Relaxed structures: YAlO3

The crystal structure of YAlO3 at 4 GPa was changed from R32 to R-3c or P63/mmc. The composition was held, and the atoms and the lattice relaxed at 4 GPa within each structure's symmetry.

YAlO3 (R32), at 4 GPa, relaxed in r2SCAN (our DFT code):
{"group": "R32", "cell": {"a": 5.323, "c": 13.614}, "sites": [["Al", "6c", 0, 0, 0.3978], ["O", "9d", 0, 0.6547, 0], ["O", "9e", 0, 0.2624, 0.5], ["Y", "6c", 0, 0, 0.1116]]}

YAlO3 (R32), at 4 GPa, relaxed in LDA (SIESTA):
{"group": "R32", "cell": {"a": 5.292, "c": 13.401}, "sites": [["Al", "6c", 0, 0, 0.3966], ["O", "9d", 0, 0.6573, 0], ["O", "9e", 0, 0.2622, 0.5], ["Y", "6c", 0, 0, 0.1129]]}

YAlO3 (R-3c), at 4 GPa, relaxed in r2SCAN (our DFT code):
{"group": "R-3c", "cell": {"a": 5.231, "c": 12.55}, "sites": [["Al", "6b", 0, 0, 0], ["O", "18e", 0, 0.4275, 0.75], ["Y", "6a", 0, 0, 0.25]]}

YAlO3 (R-3c), at 4 GPa, relaxed in PBEsol (VASP):
{"group": "R-3c", "cell": {"a": 5.227, "c": 12.504}, "sites": [["Al", "6b", 0, 0, 0], ["O", "18e", 0, 0.4253, 0.75], ["Y", "6a", 0, 0, 0.25]]}

YAlO3 (R-3c), at 4 GPa, relaxed in LDA (SIESTA):
{"group": "R-3c", "cell": {"a": 5.186, "c": 12.394}, "sites": [["Al", "6b", 0, 0, 0], ["O", "18e", 0, 0.4281, 0.75], ["Y", "6a", 0, 0, 0.25]]}

YAlO3 (P63/mmc), at 4 GPa, relaxed in r2SCAN (our DFT code):
{"group": "P6_3/mmc", "cell": {"a": 3.429, "c": 11.31}, "sites": [["Al", "2c", "1/3", "2/3", 0.25], ["O", "2b", 0, 0, 0.25], ["O", "4f", "1/3", "2/3", 0.0916], ["Y", "2a", 0, 0, 0]]}

YAlO3 (P63/mmc), at 4 GPa, relaxed in PBEsol (VASP):
{"group": "P6_3/mmc", "cell": {"a": 3.417, "c": 11.302}, "sites": [["Al", "2c", "1/3", "2/3", 0.25], ["O", "2b", 0, 0, 0.25], ["O", "4f", "1/3", "2/3", 0.0909], ["Y", "2a", 0, 0, 0]]}

YAlO3 (P63/mmc), at 4 GPa, relaxed in LDA (SIESTA):
{"group": "P6_3/mmc", "cell": {"a": 3.406, "c": 11.17}, "sites": [["Al", "2c", "1/3", "2/3", 0.25], ["O", "2b", 0, 0, 0.25], ["O", "4f", "1/3", "2/3", 0.0902], ["Y", "2a", 0, 0, 0]]}
